Relaxed structures: RuSi

In RuSi, one Si atom in 16 was replaced by Ti, Nb or W. All runs used one cell of 32 atoms, in which the atoms and the lattice relaxed.

Ti substituting for Si in RuSi (Pm-3m), 1 in 16, relaxed in r2SCAN:
{"group": "Fm-3m", "cell": {"a": 11.688}, "sites": [["Ru", "32f", 0.1249, 0.1249, 0.1249], ["Ru", "32f", 0.1269, 0.1269, 0.3731], ["Si", "4a", 0, 0, 0], ["Si", "8c", 0.25, 0.25, 0.25], ["Si", "24d", 0, 0.25, 0.25], ["Si", "24e", 0, 0, 0.2512], ["Ti", "4b", 0, 0, 0.5]]}

Ti substituting for Si in RuSi (Pm-3m), 1 in 16, relaxed in PBEsol:
{"group": "Fm-3m", "cell": {"a": 11.669}, "sites": [["Ru", "32f", 0.1249, 0.1249, 0.1249], ["Ru", "32f", 0.1268, 0.1268, 0.3732], ["Si", "4a", 0, 0, 0], ["Si", "8c", 0.25, 0.25, 0.25], ["Si", "24d", 0, 0.25, 0.25], ["Si", "24e", 0, 0, 0.2514], ["Ti", "4b", 0, 0, 0.5]]}

Ti substituting for Si in RuSi (Pm-3m), 1 in 16, relaxed in r2SCAN+SOC:
{"group": "Fm-3m", "cell": {"a": 11.688}, "sites": [["Ru", "32f", 0.1249, 0.1249, 0.1249], ["Ru", "32f", 0.1269, 0.1269, 0.3731], ["Si", "4a", 0, 0, 0], ["Si", "8c", 0.25, 0.25, 0.25], ["Si", "24d", 0, 0.25, 0.25], ["Si", "24e", 0, 0, 0.2512], ["Ti", "4b", 0, 0, 0.5]]}

Ti substituting for Si in RuSi (Pm-3m), 1 in 16, relaxed in HSE06:
{"group": "Fm-3m", "cell": {"a": 11.639}, "sites": [["Ru", "32f", 0.125, 0.125, 0.125], ["Ru", "32f", 0.1267, 0.1267, 0.3733], ["Si", "4a", 0, 0, 0], ["Si", "8c", 0.25, 0.25, 0.25], ["Si", "24d", 0, 0.25, 0.25], ["Si", "24e", 0, 0, 0.2511], ["Ti", "4b", 0, 0, 0.5]]}

Nb substituting for Si in RuSi (Pm-3m), 1 in 16, relaxed in r2SCAN:
{"group": "Fm-3m", "cell": {"a": 11.729}, "sites": [["Nb", "4b", 0, 0, 0.5], ["Ru", "32f", 0.1248, 0.1248, 0.1248], ["Ru", "32f", 0.1276, 0.1276, 0.3724], ["Si", "4a", 0, 0, 0], ["Si", "8c", 0.25, 0.25, 0.25], ["Si", "24d", 0, 0.25, 0.25], ["Si", "24e", 0, 0, 0.2486]]}

Nb substituting for Si in RuSi (Pm-3m), 1 in 16, relaxed in PBEsol:
{"group": "Fm-3m", "cell": {"a": 11.714}, "sites": [["Nb", "4b", 0, 0, 0.5], ["Ru", "32f", 0.1249, 0.1249, 0.1249], ["Ru", "32f", 0.1274, 0.1274, 0.3726], ["Si", "4a", 0, 0, 0], ["Si", "8c", 0.25, 0.25, 0.25], ["Si", "24d", 0, 0.25, 0.25], ["Si", "24e", 0, 0, 0.249]]}

Nb substituting for Si in RuSi (Pm-3m), 1 in 16, relaxed in r2SCAN+SOC:
{"group": "Fm-3m", "cell": {"a": 11.73}, "sites": [["Nb", "4b", 0, 0, 0.5], ["Ru", "32f", 0.1248, 0.1248, 0.1248], ["Ru", "32f", 0.1275, 0.1275, 0.3725], ["Si", "4a", 0, 0, 0], ["Si", "8c", 0.25, 0.25, 0.25], ["Si", "24d", 0, 0.25, 0.25], ["Si", "24e", 0, 0, 0.2486]]}

Nb substituting for Si in RuSi (Pm-3m), 1 in 16, relaxed in HSE06:
{"group": "Fm-3m", "cell": {"a": 11.677}, "sites": [["Nb", "4b", 0, 0, 0.5], ["Ru", "32f", 0.1249, 0.1249, 0.1249], ["Ru", "32f", 0.1274, 0.1274, 0.3726], ["Si", "4a", 0, 0, 0], ["Si", "8c", 0.25, 0.25, 0.25], ["Si", "24d", 0, 0.25, 0.25], ["Si", "24e", 0, 0, 0.2483]]}

W substituting for Si in RuSi (Pm-3m), 1 in 16, relaxed in r2SCAN:
{"group": "Fm-3m", "cell": {"a": 11.73}, "sites": [["Ru", "32f", 0.1251, 0.1251, 0.1251], ["Ru", "32f", 0.1265, 0.1265, 0.3735], ["Si", "4a", 0, 0, 0], ["Si", "8c", 0.25, 0.25, 0.25], ["Si", "24d", 0, 0.25, 0.25], ["Si", "24e", 0, 0, 0.2484], ["W", "4b", 0, 0, 0.5]]}

W substituting for Si in RuSi (Pm-3m), 1 in 16, relaxed in PBEsol:
{"group": "Fm-3m", "cell": {"a": 11.712}, "sites": [["Ru", "32f", 0.1252, 0.1252, 0.1252], ["Ru", "32f", 0.1264, 0.1264, 0.3736], ["Si", "4a", 0, 0, 0], ["Si", "8c", 0.25, 0.25, 0.25], ["Si", "24d", 0, 0.25, 0.25], ["Si", "24e", 0, 0, 0.2487], ["W", "4b", 0, 0, 0.5]]}

W substituting for Si in RuSi (Pm-3m), 1 in 16, relaxed in r2SCAN+SOC:
{"group": "Fm-3m", "cell": {"a": 11.73}, "sites": [["Ru", "32f", 0.1251, 0.1251, 0.1251], ["Ru", "32f", 0.1265, 0.1265, 0.3735], ["Si", "4a", 0, 0, 0], ["Si", "8c", 0.25, 0.25, 0.25], ["Si", "24d", 0, 0.25, 0.25], ["Si", "24e", 0, 0, 0.2484], ["W", "4b", 0, 0, 0.5]]}

W substituting for Si in RuSi (Pm-3m), 1 in 16, relaxed in HSE06:
{"group": "Fm-3m", "cell": {"a": 11.681}, "sites": [["Ru", "32f", 0.1251, 0.1251, 0.1251], ["Ru", "32f", 0.1263, 0.1263, 0.3737], ["Si", "4a", 0, 0, 0], ["Si", "8c", 0.25, 0.25, 0.25], ["Si", "24d", 0, 0.25, 0.25], ["Si", "24e", 0, 0, 0.248], ["W", "4b", 0, 0, 0.5]]}
